CsCrSe2O6 (P63mc)

The starting structure is that of RbScSe2O6 (P63mc), with Sc replaced by Cr, and Rb replaced by Cs.

Method
VASP relaxed the atoms and the lattice in PBE+U, with PBE PAW potentials (O, Cr_pv, Se, Cs_sv), a 520 eV cutoff, Gaussian smearing of 0.05 eV, U = 3.7 eV on Cr d and 5×5×2 k-points along the computed cell's own vectors. r2SCAN was run once at that geometry, with no U, from the same starting spins. Its potential for Cr has the 3p shell in the core. The spins are collinear and spin–orbit coupling is left out, so no moment has an orbital part. An atom's moment is the part within a sphere round it, so the atoms' moments needn't add up to the cell's. In a test, such moments on V to Ni lay typically 0.2 to 0.4 μB from measured ordered moments. In a test, a search of spin orders like the one below ended with antiparallel spins for three in four known antiferromagnets, and with parallel ones for seven in eight ferromagnets.

Computing times, on virtual CPUs of a shared server
Method | k-points | Work | Runs | Total CPU time
PBE+U (VASP) | 5×5×2 | 1 cell of 20 atoms, relaxed | 3 | 29 min
r2SCAN (VASP) | 5×5×2 | 1 cell of 20 atoms, fixed geometry | 1 | 40 min
A total includes any relaxation, mostly from another method's geometry, and further runs for band edges, spin states, other properties or references, whose cells and meshes can differ.

The PBE+U formation energy is against the pure elements, each relaxed by the same method but with no U on Cr. It includes the fitted corrections of Wang et al. (2021) that the Materials Project uses: −0.687 eV for each O and −1.999 eV for each Cr. In a test on known compounds, such values lay typically 0.05 eV per atom from measured enthalpies, and over 0.18 in one case of ten. It doesn't show whether the crystal is stable against other compounds.

Results
Property | Method and value
Net spin moment of the 20-atom cell | PBE+U gives 6.00 μB, r2SCAN gives 6.00 μB
Formation energy | PBE+U gives −1.731 eV/atom
Volume | PBE+U gives 18.49 Å³ per atom

In PBE+U the state given has parallel spins, and a gap at the computed k-points. Its spins started with sizes of 4 μB on Cr. The crystal was first relaxed from a start with parallel spins, and one other pattern of signs was then tried at that geometry. The first state is the one given. The other had antiparallel spins that cancel, and lay within 1 meV per atom of Cr of it, above or below. So small a difference leaves the true order open. The relaxation kept the symmetry of the atoms and their starting spins. Any distortions of under 0.02 Å were then averaged out.

Structure
The crystal is hexagonal (P63mc). Its 20-atom cell in JSON:
{"lattice_angstrom": [[5.5326, 0.0, 0.0], [-2.7663, 4.7914, 0.0], [0.0, 0.0, 13.9509]], "species": ["O", "O", "O", "O", "O", "O", "O", "O", "O", "O", "O", "O", "Cr", "Cr", "Se", "Se", "Se", "Se", "Cs", "Cs"], "fractional": [[0.4993, 0.9985, 0.305], [0.5007, 0.4993, 0.805], [0.0015, 0.5007, 0.305], [0.5007, 0.0015, 0.805], [0.4993, 0.5007, 0.305], [0.9985, 0.4993, 0.805], [0.8398, 0.6795, 0.4783], [0.1602, 0.8398, 0.9783], [0.3205, 0.1602, 0.4783], [0.1602, 0.3205, 0.9783], [0.8398, 0.1602, 0.4783], [0.6795, 0.8398, 0.9783], [0.6667, 0.3333, 0.3949], [0.3333, 0.6667, 0.8949], [0.3333, 0.6667, 0.2594], [0.6667, 0.3333, 0.7594], [0.0, 0.0, 0.4186], [0.0, 0.0, 0.9186], [0.3333, 0.6667, 0.594], [0.6667, 0.3333, 0.094]]}

Spin moments in μB, in the same order of atoms:
PBE+U: 0.00 0.00 0.00 0.00 0.00 0.00 −0.02 −0.02 −0.02 −0.02 −0.02 −0.02 2.94 2.94 0.00 0.00 0.02 0.02 0.00 0.00
r2SCAN: 0.01 0.01 0.01 0.01 0.01 0.01 −0.01 −0.01 −0.01 −0.01 −0.01 −0.01 2.88 2.88 0.00 0.00 0.02 0.02 0.00 0.00